Relaxed structures: GeO2

The amount of N in GeO2 was varied, by putting it in place of one O atom in cells of 27 and 9 atoms. In each cell the atoms and the lattice relaxed.

N substituting for O in GeO2 (P3221), 5.56% N, spin-polarized, relaxed in PBE (CP2K):
27
Lattice="5.1166 -0.0021 5.7635 -2.582 4.3573 5.7825 -2.5912 -4.3778 5.7938" pbc="T T T"
Ge -1.201 -1.978 2.909
N 0.547 1.564 4.302
Ge -1.196 1.957 4.816
O -1.903 0.409 5.319
O 3.363 0.396 5.328
O 1.285 -1.344 6.224
O -1.284 3.03 6.235
Ge 2.325 0.003 6.716
Ge -2.834 -0.008 6.766
O -1.287 -3.024 7.245
O 1.268 1.335 7.219
O -1.779 -0.386 8.144
O 3.308 -0.401 8.145
Ge -1.176 -1.972 8.683
Ge 1.363 2.377 8.66
O 0.492 -1.685 9.231
O 3.025 2.647 9.202
O -2.112 2.651 9.216
O 0.455 1.69 10.024
O 3.042 -2.651 10.065
Ge 1.374 -2.396 10.603
Ge -1.204 1.961 10.578
O -1.83 0.381 11.105
O 1.245 -1.361 12.042
Ge -2.829 -0.008 12.526
O 1.213 1.303 13.047
O -1.843 -0.418 13.943

N substituting for O in GeO2 (P3221), 16.7% N, spin-polarized, relaxed in PBE (CP2K):
9
Lattice="5.253 0.0091 -0.0494 -2.618 4.3094 0.0003 -0.0562 -0.0322 5.7744" pbc="T T T"
O -1.235 2.942 0.493
Ge 2.396 0.02 0.927
O 1.337 1.353 1.415
O 0.814 3.976 2.329
Ge 1.394 2.381 2.875
O 3.049 2.688 3.449
N 0.481 1.518 4.248
Ge 3.999 1.912 4.746
O 3.305 0.35 5.256
